Relaxed structures: Sr2TeBr2

In Sr2TeBr2, every Br atom was replaced by Cl or I. Each began in the structure of Sr2TeBr2, and the atoms and the lattice relaxed within its symmetry.

Sr2TeBr2 (R-3m), relaxed in rev-vdW-DF2 (VASP):
{"group": "R-3m", "cell": {"a": 4.631, "c": 29.708}, "sites": [["Br", "6c", 0, 0, 0.2165], ["Sr", "6c", 0, 0, 0.3995], ["Te", "3a", 0, 0, 0]]}

Sr2TeBr2 (R-3m), relaxed in LDA (Quantum ESPRESSO):
{"group": "R-3m", "cell": {"a": 4.537, "c": 28.777}, "sites": [["Br", "6c", 0, 0, 0.2155], ["Sr", "6c", 0, 0, 0.4002], ["Te", "3a", 0, 0, 0]]}

Sr2TeBr2 (R-3m), relaxed in r2SCAN+rVV10 (VASP):
{"group": "R-3m", "cell": {"a": 4.643, "c": 29.715}, "sites": [["Br", "6c", 0, 0, 0.2167], ["Sr", "6c", 0, 0, 0.3996], ["Te", "3a", 0, 0, 0]]}

Sr2TeBr2 (R-3m), relaxed in SCAN+rVV10 (VASP):
{"group": "R-3m", "cell": {"a": 4.641, "c": 29.676}, "sites": [["Br", "6c", 0, 0, 0.2167], ["Sr", "6c", 0, 0, 0.3997], ["Te", "3a", 0, 0, 0]]}

Sr2TeBr2 (R-3m), relaxed in vdW-DF-cx (SIESTA):
{"group": "R-3m", "cell": {"a": 4.622, "c": 28.672}, "sites": [["Br", "6c", 0, 0, 0.2135], ["Sr", "6c", 0, 0, 0.4013], ["Te", "3a", 0, 0, 0]]}

Sr2TeCl2 (R-3m), relaxed in rev-vdW-DF2 (VASP):
{"group": "R-3m", "cell": {"a": 4.549, "c": 28.018}, "sites": [["Cl", "6c", 0, 0, 0.2156], ["Sr", "6c", 0, 0, 0.4047], ["Te", "3a", 0, 0, 0]]}

Sr2TeCl2 (R-3m), relaxed in r2SCAN+D3(BJ) (VASP):
{"group": "R-3m", "cell": {"a": 4.558, "c": 27.973}, "sites": [["Cl", "6c", 0, 0, 0.2158], ["Sr", "6c", 0, 0, 0.4048], ["Te", "3a", 0, 0, 0]]}

Sr2TeCl2 (R-3m), relaxed in LDA (Quantum ESPRESSO):
{"group": "R-3m", "cell": {"a": 4.461, "c": 27.072}, "sites": [["Cl", "6c", 0, 0, 0.2146], ["Sr", "6c", 0, 0, 0.4056], ["Te", "3a", 0, 0, 0]]}

Sr2TeCl2 (R-3m), relaxed in r2SCAN+rVV10 (VASP):
{"group": "R-3m", "cell": {"a": 4.564, "c": 27.886}, "sites": [["Cl", "6c", 0, 0, 0.2154], ["Sr", "6c", 0, 0, 0.405], ["Te", "3a", 0, 0, 0]]}

Sr2TeCl2 (R-3m), relaxed in SCAN+rVV10 (VASP):
{"group": "R-3m", "cell": {"a": 4.562, "c": 27.71}, "sites": [["Cl", "6c", 0, 0, 0.2147], ["Sr", "6c", 0, 0, 0.4055], ["Te", "3a", 0, 0, 0]]}

Sr2TeCl2 (R-3m), relaxed in vdW-DF-cx (SIESTA):
{"group": "R-3m", "cell": {"a": 4.539, "c": 27.099}, "sites": [["Cl", "6c", 0, 0, 0.2125], ["Sr", "6c", 0, 0, 0.4066], ["Te", "3a", 0, 0, 0]]}

Sr2TeI2 (R-3m), relaxed in rev-vdW-DF2 (VASP):
{"group": "R-3m", "cell": {"a": 4.72, "c": 32.408}, "sites": [["I", "6c", 0, 0, 0.2178], ["Sr", "6c", 0, 0, 0.3928], ["Te", "3a", 0, 0, 0]]}

Sr2TeI2 (R-3m), relaxed in r2SCAN+D3(BJ) (VASP):
{"group": "R-3m", "cell": {"a": 4.736, "c": 32.554}, "sites": [["I", "6c", 0, 0, 0.2185], ["Sr", "6c", 0, 0, 0.3926], ["Te", "3a", 0, 0, 0]]}

Sr2TeI2 (R-3m), relaxed in LDA (Quantum ESPRESSO):
{"group": "R-3m", "cell": {"a": 4.618, "c": 31.502}, "sites": [["I", "6c", 0, 0, 0.2168], ["Sr", "6c", 0, 0, 0.3933], ["Te", "3a", 0, 0, 0]]}

Sr2TeI2 (R-3m), relaxed in SCAN+rVV10 (VASP):
{"group": "R-3m", "cell": {"a": 4.737, "c": 32.563}, "sites": [["I", "6c", 0, 0, 0.2184], ["Sr", "6c", 0, 0, 0.3927], ["Te", "3a", 0, 0, 0]]}

Sr2TeI2 (R-3m), relaxed in vdW-DF-cx (SIESTA):
{"group": "R-3m", "cell": {"a": 4.685, "c": 31.731}, "sites": [["I", "6c", 0, 0, 0.2156], ["Sr", "6c", 0, 0, 0.3938], ["Te", "3a", 0, 0, 0]]}

Sr2TeCl2 (R-3m), held on the lattice of Sr2TeBr2, relaxed in HSE06+D3 (VASP):
{"group": "R-3m", "cell": {"a": 4.647, "c": 30.208}, "sites": [["Cl", "6c", 0, 0, 0.2257], ["Sr", "6c", 0, 0, 0.3992], ["Te", "3a", 0, 0, 0]]}

Sr2TeCl2 (R-3m), held on the lattice of Sr2TeBr2, relaxed in rev-vdW-DF2 (VASP):
{"group": "R-3m", "cell": {"a": 4.631, "c": 29.707}, "sites": [["Cl", "6c", 0, 0, 0.2231], ["Sr", "6c", 0, 0, 0.4005], ["Te", "3a", 0, 0, 0]]}

Sr2TeCl2 (R-3m), held on the lattice of Sr2TeBr2, relaxed in r2SCAN+D3(BJ) (VASP):
{"group": "R-3m", "cell": {"a": 4.64, "c": 29.739}, "sites": [["Cl", "6c", 0, 0, 0.2236], ["Sr", "6c", 0, 0, 0.4004], ["Te", "3a", 0, 0, 0]]}

Sr2TeCl2 (R-3m), held on the lattice of Sr2TeBr2, relaxed in LDA (Quantum ESPRESSO):
{"group": "R-3m", "cell": {"a": 4.537, "c": 28.781}, "sites": [["Cl", "6c", 0, 0, 0.2229], ["Sr", "6c", 0, 0, 0.401], ["Te", "3a", 0, 0, 0]]}

Sr2TeCl2 (R-3m), held on the lattice of Sr2TeBr2, relaxed in r2SCAN+rVV10 (VASP):
{"group": "R-3m", "cell": {"a": 4.643, "c": 29.717}, "sites": [["Cl", "6c", 0, 0, 0.2235], ["Sr", "6c", 0, 0, 0.4005], ["Te", "3a", 0, 0, 0]]}

Sr2TeCl2 (R-3m), held on the lattice of Sr2TeBr2, relaxed in SCAN+rVV10 (VASP):
{"group": "R-3m", "cell": {"a": 4.642, "c": 29.703}, "sites": [["Cl", "6c", 0, 0, 0.2239], ["Sr", "6c", 0, 0, 0.4003], ["Te", "3a", 0, 0, 0]]}

Sr2TeCl2 (R-3m), held on the lattice of Sr2TeBr2, relaxed in vdW-DF-cx (SIESTA):
{"group": "R-3m", "cell": {"a": 4.622, "c": 28.672}, "sites": [["Cl", "6c", 0, 0, 0.218], ["Sr", "6c", 0, 0, 0.4034], ["Te", "3a", 0, 0, 0]]}
